Relaxed structures: InAl2P3

In InAl2P3, one Al atom in 16 (site 4 of 4) was replaced by Zn or Ge. All runs used one cell of 48 atoms, in which the atoms and the lattice relaxed.

InAl2P3 (P3m1), relaxed in r2SCAN:
{"group": "P3m1", "cell": {"a": 3.962, "c": 19.601}, "sites": [["Al", "1a", 0, 0, 0.17], ["Al", "1a", 0, 0, 0.4902], ["Al", "1c", "2/3", "1/3", 0.0096], ["Al", "1c", "2/3", "1/3", 0.3303], ["In", "1a", 0, 0, 0.8409], ["In", "1c", "2/3", "1/3", 0.6612], ["P", "1a", 0, 0, 0.2915], ["P", "1a", 0, 0, 0.6109], ["P", "1a", 0, 0, 0.9715], ["P", "1c", "2/3", "1/3", 0.1313], ["P", "1c", "2/3", "1/3", 0.4518], ["P", "1c", "2/3", "1/3", 0.7907]]}

InAl2P3 (P3m1), relaxed in PBEsol:
{"group": "P3m1", "cell": {"a": 3.954, "c": 19.522}, "sites": [["Al", "1b", "1/3", "2/3", 0.6698], ["Al", "1b", "1/3", "2/3", 0.9907], ["Al", "1c", "2/3", "1/3", 0.5098], ["Al", "1c", "2/3", "1/3", 0.8302], ["In", "1b", "1/3", "2/3", 0.3386], ["In", "1c", "2/3", "1/3", 0.1591], ["P", "1b", "1/3", "2/3", 0.2092], ["P", "1b", "1/3", "2/3", 0.548], ["P", "1b", "1/3", "2/3", 0.8687], ["P", "1c", "2/3", "1/3", 0.0287], ["P", "1c", "2/3", "1/3", 0.3888], ["P", "1c", "2/3", "1/3", 0.7084]]}

Zn substituting for Al (site 4 of 4) in InAl2P3 (P3m1), 1 in 16, spin-polarized, relaxed in r2SCAN:
{"group": "P3m1", "cell": {"a": 7.905, "c": 19.657}, "sites": [["Al", "1a", 0, 0, 0.1712], ["Al", "1b", "1/3", "2/3", 0.0105], ["Al", "1b", "1/3", "2/3", 0.3305], ["Al", "3d", 0.0001, 0.5001, 0.1706], ["Al", "3d", 0.3332, 0.1666, 0.0105], ["Al", "3d", 0.3341, 0.1671, 0.3312], ["Al", "3d", 0.5019, 0.0037, 0.4877], ["In", "1a", 0, 0, 0.8419], ["In", "1b", "1/3", "2/3", 0.6604], ["In", "3d", 0.0008, 0.5004, 0.8421], ["In", "3d", 0.3305, 0.1653, 0.6619], ["P", "1a", 0, 0, 0.2919], ["P", "1a", 0, 0, 0.609], ["P", "1a", 0, 0, 0.9716], ["P", "1b", "1/3", "2/3", 0.1312], ["P", "1b", "1/3", "2/3", 0.4519], ["P", "1b", "1/3", "2/3", 0.7899], ["P", "3d", 0.0001, 0.5001, 0.9718], ["P", "3d", 0.0002, 0.5001, 0.2912], ["P", "3d", 0.3329, 0.1664, 0.4515], ["P", "3d", 0.3332, 0.1666, 0.1313], ["P", "3d", 0.334, 0.167, 0.7908], ["P", "3d", 0.5007, 0.0014, 0.6098], ["Zn", "1a", 0, 0, 0.4885]]}

Zn substituting for Al (site 4 of 4) in InAl2P3 (P3m1), 1 in 16, spin-polarized, relaxed in PBEsol:
{"group": "P3m1", "cell": {"a": 7.883, "c": 19.581}, "sites": [["Al", "1a", 0, 0, 0.171], ["Al", "1b", "1/3", "2/3", 0.0103], ["Al", "1b", "1/3", "2/3", 0.3306], ["Al", "3d", 0.0001, 0.5, 0.1705], ["Al", "3d", 0.3332, 0.1666, 0.0103], ["Al", "3d", 0.334, 0.167, 0.3314], ["Al", "3d", 0.5021, 0.0042, 0.4875], ["In", "1a", 0, 0, 0.8419], ["In", "1b", "1/3", "2/3", 0.6603], ["In", "3d", 0.0009, 0.5005, 0.8421], ["In", "3d", 0.3302, 0.1651, 0.6619], ["P", "1a", 0, 0, 0.292], ["P", "1a", 0, 0, 0.6087], ["P", "1a", 0, 0, 0.9714], ["P", "1b", "1/3", "2/3", 0.1313], ["P", "1b", "1/3", "2/3", 0.4523], ["P", "1b", "1/3", "2/3", 0.7897], ["P", "3d", 0.0001, 0.5, 0.2915], ["P", "3d", 0.0002, 0.5001, 0.9716], ["P", "3d", 0.3309, 0.1655, 0.452], ["P", "3d", 0.3332, 0.1666, 0.1313], ["P", "3d", 0.334, 0.167, 0.7908], ["P", "3d", 0.5008, 0.0017, 0.6099], ["Zn", "1a", 0, 0, 0.4886]]}

Ge substituting for Al (site 4 of 4) in InAl2P3 (P3m1), 1 in 16, spin-polarized, relaxed in r2SCAN:
{"group": "P3m1", "cell": {"a": 7.94, "c": 19.57}, "sites": [["Al", "1a", 0, 0, 0.1711], ["Al", "1b", "1/3", "2/3", 0.0094], ["Al", "1b", "1/3", "2/3", 0.3302], ["Al", "3d", 0.0002, 0.5001, 0.17], ["Al", "3d", 0.0009, 0.5005, 0.4906], ["Al", "3d", 0.3332, 0.1666, 0.0098], ["Al", "3d", 0.3353, 0.1676, 0.3301], ["Ge", "1a", 0, 0, 0.4873], ["In", "1a", 0, 0, 0.841], ["In", "1b", "1/3", "2/3", 0.662], ["In", "3d", 0.3337, 0.1669, 0.6606], ["In", "3d", 0.5004, 0.0007, 0.8408], ["P", "1a", 0, 0, 0.2932], ["P", "1a", 0, 0, 0.6096], ["P", "1a", 0, 0, 0.9716], ["P", "1b", "1/3", "2/3", 0.1312], ["P", "1b", "1/3", "2/3", 0.4519], ["P", "1b", "1/3", "2/3", 0.7914], ["P", "3d", 0.0004, 0.5002, 0.2916], ["P", "3d", 0.0009, 0.5005, 0.6111], ["P", "3d", 0.3328, 0.1664, 0.7905], ["P", "3d", 0.3329, 0.1664, 0.1317], ["P", "3d", 0.3422, 0.1711, 0.4517], ["P", "3d", 0.5002, 0.0003, 0.9716]]}

Ge substituting for Al (site 4 of 4) in InAl2P3 (P3m1), 1 in 16, spin-polarized, relaxed in PBEsol:
{"group": "P3m1", "cell": {"a": 7.921, "c": 19.486}, "sites": [["Al", "1a", 0, 0, 0.171], ["Al", "1b", "1/3", "2/3", 0.0091], ["Al", "1b", "1/3", "2/3", 0.3299], ["Al", "3d", 0.0002, 0.5001, 0.1698], ["Al", "3d", 0.0013, 0.5007, 0.4906], ["Al", "3d", 0.3332, 0.1666, 0.0096], ["Al", "3d", 0.3352, 0.1676, 0.33], ["Ge", "1a", 0, 0, 0.4872], ["In", "1a", 0, 0, 0.841], ["In", "1b", "1/3", "2/3", 0.6623], ["In", "3d", 0.3337, 0.1668, 0.6607], ["In", "3d", 0.5004, 0.0009, 0.8407], ["P", "1a", 0, 0, 0.2934], ["P", "1a", 0, 0, 0.6097], ["P", "1a", 0, 0, 0.9715], ["P", "1b", "1/3", "2/3", 0.1312], ["P", "1b", "1/3", "2/3", 0.4519], ["P", "1b", "1/3", "2/3", 0.7917], ["P", "3d", 0.0004, 0.5002, 0.2918], ["P", "3d", 0.0011, 0.5006, 0.6114], ["P", "3d", 0.3326, 0.1663, 0.7905], ["P", "3d", 0.3328, 0.1664, 0.1317], ["P", "3d", 0.341, 0.1705, 0.4519], ["P", "3d", 0.5002, 0.0004, 0.9714]]}
